Relaxed structures: LaYAgZn

One point defect at a time was put into LaYAgZn: Y vacancy; Ag interstitial. The perfect cell has 32 atoms. Its lattice was held, and the atoms relaxed.

A neutral Y vacancy in LaYAgZn (P4mm), 32-atom cell, relaxed in r2SCAN:
{"group": "I4mm", "cell": {"a": 10.371, "c": 14.893}, "sites": [["Ag", "8d", 0, 0.2651, 0.6446], ["Ag", "8d", 0, 0.2793, 0.1441], ["La", "2a", 0, 0, 0.0477], ["La", "2a", 0, 0, 0.5088], ["La", "4b", 0, 0.5, 0.0055], ["La", "8c", 0.2487, 0.2487, 0.492], ["Y", "2a", 0, 0, 0.7542], ["Y", "4b", 0, 0.5, 0.2784], ["Y", "8c", 0.2491, 0.2491, 0.2517], ["Zn", "8d", 0, 0.1993, 0.3506], ["Zn", "8d", 0, 0.228, 0.8736]]}

A neutral Y vacancy in LaYAgZn (P4mm), 32-atom cell, relaxed in PBEsol:
{"group": "I4mm", "cell": {"a": 10.237, "c": 14.646}, "sites": [["Ag", "8d", 0, 0.2703, 0.6431], ["Ag", "8d", 0, 0.283, 0.1431], ["La", "2a", 0, 0, 0.0522], ["La", "2a", 0, 0, 0.5086], ["La", "4b", 0, 0.5, 0.499], ["La", "8c", 0.2467, 0.2467, 0.4945], ["Y", "2a", 0, 0, 0.7479], ["Y", "4b", 0, 0.5, 0.279], ["Y", "8c", 0.2495, 0.2495, 0.7529], ["Zn", "8d", 0, 0.1985, 0.3494], ["Zn", "8d", 0, 0.2199, 0.8767]]}

A neutral Ag interstitial in LaYAgZn (P4mm), 32-atom cell, relaxed in r2SCAN:
33
Lattice="-7.3337 7.3337 0 7.3337 7.3337 0 0 -7.3337 -7.4464" pbc="T T T"
La -3.647 0.021 -7.416
La -0.02 0.021 -7.416
Ag 5.5 -0.765 -6.685
Zn -1.833 -1.874 -5.569
Zn 5.5 1.867 -5.629
Zn -1.833 2.056 -5.468
Zn 1.832 -2.013 -5.413
Zn -5.488 2.015 -5.411
Zn 1.821 2.015 -5.411
Zn 1.835 5.321 -5.413
Zn -1.833 4.785 -5.072
Y 3.72 -0.089 -4.105
Y -0.054 7.245 -4.105
Y -3.658 -0.006 -3.98
Y -0.008 -0.006 -3.98
Y -0.11 -3.629 -3.803
Y 3.777 3.705 -3.803
Y -3.745 3.487 -3.504
Y 0.078 3.487 -3.504
Ag 2.165 1.693 -2.373
Ag 1.501 9.027 -2.373
Ag -5.453 5.61 -2.307
Ag 1.786 5.61 -2.307
Ag -1.833 5.613 -2.195
Ag -1.833 8.981 -2.242
Ag -1.833 1.576 -1.953
Ag 5.5 5.748 -2.029
La -6.747 7.567 -0.243
La 3.08 7.567 -0.243
La -3.736 3.716 -0.026
La 0.069 3.716 -0.026
La 3.616 3.73 -0.05
La 0.05 11.064 -0.05

A neutral Ag interstitial in LaYAgZn (P4mm), 32-atom cell, relaxed in PBEsol:
33
Lattice="-7.2386 7.2386 0 7.2386 7.2386 0 0 -7.2386 -7.3231" pbc="T T T"
La -3.599 0.016 -7.276
La -0.02 0.016 -7.276
Ag 5.429 -0.757 -6.627
Zn 5.429 1.865 -5.61
Zn -1.81 -1.879 -5.496
Zn -1.81 2.037 -5.393
Zn 1.821 -2.013 -5.306
Zn -5.397 2.024 -5.313
Zn 1.777 2.024 -5.313
Zn 1.798 5.226 -5.306
Zn -1.81 4.72 -4.988
Y 3.687 -0.084 -4.074
Y -0.068 7.155 -4.074
Y -3.605 -0.001 -3.913
Y -0.014 -0.001 -3.913
Y 3.732 3.654 -3.733
Y 7.126 3.654 -3.733
Y -3.677 3.431 -3.396
Y 0.058 3.431 -3.396
Ag 2.158 1.645 -2.336
Ag -5.367 5.565 -2.282
Ag 1.748 5.565 -2.282
Ag 1.462 8.884 -2.336
Ag -1.81 8.837 -2.18
Ag -1.81 5.584 -2.149
Ag 5.429 5.67 -2.016
Ag -1.81 1.504 -1.826
La -6.621 7.471 -0.211
La 3.002 7.471 -0.211
La -3.712 3.677 -0.058
La 0.092 3.677 -0.058
La 3.57 3.69 -0.063
La 0.049 10.929 -0.063
